Crystal record: Zr2Pd3Ag (P4mm)

Zr2Pd3Ag was derived from Hf2Pd3Ag (P4mm) by replacing Hf by Zr.

How was it computed?
Structure relaxed by r2SCAN in our DFT code. Relaxed separately: PBEsol (our DFT code).

Computing times, on virtual CPUs of a shared AMD EPYC server
Method | k-points | One run
r2SCAN (our DFT code) | 11×11×5 | 60 s on 1 CPU
PBEsol (our DFT code) | 11×11×5 | 48 s on 1 CPU
LAK (VASP) | 11×11×5 | not given
HSE06 (our DFT code) | 9×9×4 | 72 s on 4 CPUs
One run is the wall time to compute the 6-atom cell from scratch, at fixed geometry with those k-points, plus any analysis of its bands, orbitals and charges, which differs between methods.

The plasma energy is the unscreened one, from the bands' slopes on the Fermi surface, which was sampled on a fine grid of its own, and not on the k-mesh. It is not the plasmon's energy, which is shifted by transitions between bands. Among metals that have been measured, Drude fits to optical data mostly come within 10% of such values for simple and noble metals. They are up to about 40% lower for transition metals and their compounds, and lower still for strongly correlated ones. The mean over directions is a root mean square. The resistivity is only the part that phonons cause in a perfect, ordered crystal, by the Boltzmann equation with harmonic phonons and no thermal expansion. In tests, half of 74 compounds measured 1.1 to 2 times r2SCAN's value, or 1.2 to 2.1 times PBEsol's, in part from their defects. A quarter measured more, carbides often several times as much, and a few about a third less than was computed. The mean over directions is the inverse of the mean conductivity, and is near a polycrystal's value.

Where are the atoms?
The crystal is tetragonal (P4mm). Its primitive cell in POSCAR format:
Zr2Pd3Ag
1.0
3.4789 0 0
0 3.4789 0
0 0 8.7105
Pd Ag Zr
3 1 2
Direct
0 0 0.3241
0 0 0.6501
0.5 0.5 0.1459
0.5 0.5 0.816
0 0 0.9995
0.5 0.5 0.4813

What does the calculation predict?
Formation energy (eV/atom): r2SCAN gives −0.658, PBEsol gives −0.650
Volume per atom (Å³): r2SCAN gives 17.57, PBEsol gives 17.13
Resistivity from phonons at 300 K (mean over directions), in μΩ cm: r2SCAN gives 9.42, PBEsol gives 9.76
Drude plasma energy (mean over directions), in eV: r2SCAN gives 4.09, PBEsol gives 4.01

It has no band gap in r2SCAN. It has none in HSE06 either.

What is known of its stability?
At 0 K, r2SCAN finds no imaginary vibration in a supercell of 192 atoms.